Relaxed structures: K2ZnF4

In K2ZnF4, every Zn atom was replaced by Mg or Ca. Each began in the structure of K2ZnF4, and the atoms and the lattice relaxed within its symmetry.

K2ZnF4 (I4/mmm), relaxed in PBEsol (VASP):
{"group": "I4/mmm", "cell": {"a": 4.067, "c": 12.994}, "sites": [["F", "4c", 0, 0.5, 0], ["F", "4e", 0, 0, 0.1555], ["K", "4e", 0, 0, 0.3552], ["Zn", "2a", 0, 0, 0]]}

K2ZnF4 (I4/mmm), relaxed in LDA (SIESTA):
{"group": "I4/mmm", "cell": {"a": 3.973, "c": 12.72}, "sites": [["F", "4c", 0, 0.5, 0], ["F", "4e", 0, 0, 0.1573], ["K", "4e", 0, 0, 0.3549], ["Zn", "2a", 0, 0, 0]]}

K2MgF4 (I4/mmm), relaxed in PBEsol (VASP):
{"group": "I4/mmm", "cell": {"a": 3.965, "c": 13.099}, "sites": [["F", "4c", 0, 0.5, 0], ["F", "4e", 0, 0, 0.1527], ["K", "4e", 0, 0, 0.3523], ["Mg", "2a", 0, 0, 0]]}

K2MgF4 (I4/mmm), relaxed in LDA (SIESTA):
{"group": "I4/mmm", "cell": {"a": 3.9, "c": 12.79}, "sites": [["F", "4c", 0, 0.5, 0], ["F", "4e", 0, 0, 0.155], ["K", "4e", 0, 0, 0.3528], ["Mg", "2a", 0, 0, 0]]}

K2CaF4 (I4/mmm), unstable to distortion according to a learned potential, relaxed in r2SCAN (VASP):
{"group": "I4/mmm", "cell": {"a": 4.389, "c": 13.416}, "sites": [["Ca", "2a", 0, 0, 0], ["F", "4c", 0, 0.5, 0], ["F", "4e", 0, 0, 0.1664], ["K", "4e", 0, 0, 0.3541]]}

K2CaF4 (I4/mmm), unstable to distortion according to a learned potential, relaxed in LDA (SIESTA):
{"group": "I4/mmm", "cell": {"a": 4.285, "c": 13.005}, "sites": [["Ca", "2a", 0, 0, 0], ["F", "4c", 0, 0.5, 0], ["F", "4e", 0, 0, 0.1677], ["K", "4e", 0, 0, 0.3558]]}
